Relaxed structures: Ta2C

Superlattices of Ta2C and Nb2C were built with (0001) interfaces. Each has n planes of Ta and then n of Nb, and n was varied. Each stands free: its atoms and lattice relaxed, so the two kinds of layer share one in-plane lattice. The two pure crystals are given unstrained, in the same structure.

TaNbC (P3m1), 1 + 1 superlattice, relaxed in PBEsol (our DFT code):
{"group": "P3m1", "cell": {"a": 3.103, "c": 4.937}, "sites": [["C", "1a", 0, 0, 0.9987], ["Nb", "1c", "2/3", "1/3", 0.2521], ["Ta", "1b", "1/3", "2/3", 0.7492]]}

TaNbC (P3m1), 1 + 1 superlattice, relaxed in LDA (Quantum ESPRESSO):
{"group": "P3m1", "cell": {"a": 3.085, "c": 4.905}, "sites": [["C", "1a", 0, 0, 0.9987], ["Nb", "1c", "2/3", "1/3", 0.2525], ["Ta", "1b", "1/3", "2/3", 0.7488]]}

TaNbC (P3m1), 1 + 1 superlattice, relaxed in r2SCAN (our DFT code):
{"group": "P3m1", "cell": {"a": 3.121, "c": 4.964}, "sites": [["C", "1a", 0, 0, 0.9979], ["Nb", "1c", "2/3", "1/3", 0.2529], ["Ta", "1b", "1/3", "2/3", 0.7492]]}

TaNbC (P3m1), 1 + 1 superlattice, relaxed in AM05 (SIESTA):
{"group": "P3m1", "cell": {"a": 3.097, "c": 4.933}, "sites": [["C", "1a", 0, 0, 0.9982], ["Nb", "1c", "2/3", "1/3", 0.2528], ["Ta", "1b", "1/3", "2/3", 0.749]]}

TaNbC (P-3m1), 2 + 2 superlattice, relaxed in PBEsol (our DFT code):
{"group": "P-3m1", "cell": {"a": 3.103, "c": 9.872}, "sites": [["C", "2c", 0, 0, 0.2517], ["Nb", "2d", "1/3", "2/3", 0.1252], ["Ta", "2d", "1/3", "2/3", 0.6234]]}

TaNbC (P-3m1), 2 + 2 superlattice, relaxed in r2SCAN (our DFT code):
{"group": "P-3m1", "cell": {"a": 3.121, "c": 9.929}, "sites": [["C", "2c", 0, 0, 0.2524], ["Nb", "2d", "1/3", "2/3", 0.1251], ["Ta", "2d", "1/3", "2/3", 0.623]]}

Nb2C (P-3m1), relaxed in LDA (Quantum ESPRESSO):
{"group": "P-3m1", "cell": {"a": 3.093, "c": 4.913}, "sites": [["C", "1a", 0, 0, 0], ["Nb", "2d", "1/3", "2/3", 0.2503]]}
